Trigonal LiSbS2 from first principles

The starting structure is that of CdSe (P6_3mc), with Se replaced by S and Cd replaced by equal parts of Li and Sb in one ordered arrangement.

Structure relaxed by r2SCAN in the program VASP. Relaxed separately: PBEsol (ABINIT) and the machine-learned potential MACE-MPA-0.

Computing times, on virtual CPUs of a shared Intel Xeon server
Method | k-points | One run
r2SCAN (VASP) | 7×7×5 | not given
r2SCAN (GPAW) | 7×7×5 | 59 s on 2 CPUs
PBEsol (ABINIT) | 7×7×5 | not given
r2SCAN+D3(BJ) (GPAW) | 7×7×5 | 1.8 min on 2 CPUs
MACE-MPA-0 | n/a | under 1 s on 1 CPU
One run is the wall time to compute the 4-atom cell from scratch, at fixed geometry with those k-points, plus any analysis of its bands, orbitals and charges, which differs between methods.

A machine-learned potential finds that this structure, once disturbed, distorts and gains at least 83 meV per atom. The formation energy's elemental references include the S8 molecule.

data_LiSbS2
_symmetry_space_group_name_H-M 'P3m1'
_symmetry_Int_Tables_number 156
_cell_length_a 4.572
_cell_length_b 4.572
_cell_length_c 5.652
_cell_angle_alpha 90
_cell_angle_beta 90
_cell_angle_gamma 120
loop_
_atom_site_label
_atom_site_fract_x
_atom_site_fract_y
_atom_site_fract_z
Li1 0.3333 0.6667 0.4501
S1 0.3333 0.6667 0.9169
S2 0 0 0.4033
Sb1 0 0 0.9815

At 0 K, MACE-MPA-0 finds it unstable against strain. In r2SCAN another structure, of space group C2/c, lies 115 meV/atom lower.

Property | r2SCAN | PBEsol | MACE-MPA-0
Band gap (eV) | 0.72 | 0.44 | n/a
Formation energy (eV/atom) | −0.675 | −0.600 | −0.582
Volume per atom (Å³) | 25.58 | 24.65 | 26.60
Harmonic-mean electron mass (m_e) | 0.885 | 0.850 | n/a
Harmonic-mean hole mass (m_e) | 0.17 | 0.12 | n/a

In r2SCAN the gap is indirect; the valence edge is mainly S p and Sb s; the conduction edge is mainly Sb p and S p.

A sample of this composition has been made, with a cell that fits C2/c (Huber et al., 2014).